Crystal record: CrMnSe2 (Imm2)

CrMnSe2 was modelled from CrMnTe2 (Imm2; itself made from MnTe by substitution) by replacing Te by Se.

We optimised the atoms and lattice with plane-wave PBE in Quantum ESPRESSO, keeping the symmetry. We then ran LDA (VASP) on the result. For comparison we relaxed it with the machine-learned potential MACE-MPA-0.

Computing times, on virtual CPUs of a shared server
Method | k-points | One run
PBE (Quantum ESPRESSO) | 9×9×9 | 12 min on 16 CPUs
LDA (VASP) | 9×9×9 | not given
r2SCAN (VASP) | 9×9×9 | not given
MACE-MPA-0 | n/a | under 1 s on 1 CPU
One run is the wall time to compute the 8-atom cell from scratch, at fixed geometry with those k-points, plus any analysis of its bands, orbitals and charges, which differs between methods.

The density of states is a broadened average over interpolated bands, and can be 20% or more from the value at the Fermi level itself. The formation energy's elemental references include antiferromagnetic fcc Mn. The spins were started parallel, and another order may lie lower.

The crystal is orthorhombic (Imm2). Its primitive cell in extended XYZ format, in Å:
8
Lattice="-3.8208 0 0 0 0 -6.6232 1.9104 -5.9382 -3.3116" pbc="T T T"
Cr 0 -1.546 -6.598
Cr -1.91 -4.392 -3.286
Mn 0 -4.536 -6.632
Mn -1.91 -1.402 -3.321
Se 0 -2.914 -2.216
Se 0 0 -4.502
Se -1.91 -3.024 -5.527
Se -1.91 0 -1.034

Property | Method and value
Formation energy (eV/atom) | PBE gives −0.342, MACE-MPA-0 gives −0.347
Spin moment per atom (μB) | PBE gives 1.96, LDA gives 1.87
Volume per atom (Å³) | PBE gives 18.78, MACE-MPA-0 gives 19.42
Bulk modulus (GPa) | MACE-MPA-0 gives 57
Density of states at E_F (states/eV per atom) | PBE gives 0.53, LDA gives 0.68

It has no band gap in PBE, and the states at the Fermi level are mainly Cr d and Mn d. Local-orbital PBE in the program CP2K disagrees on the formation energy, giving −0.479 eV/atom.

At 0 K, MACE-MPA-0 finds no imaginary vibration in a supercell of 32 atoms.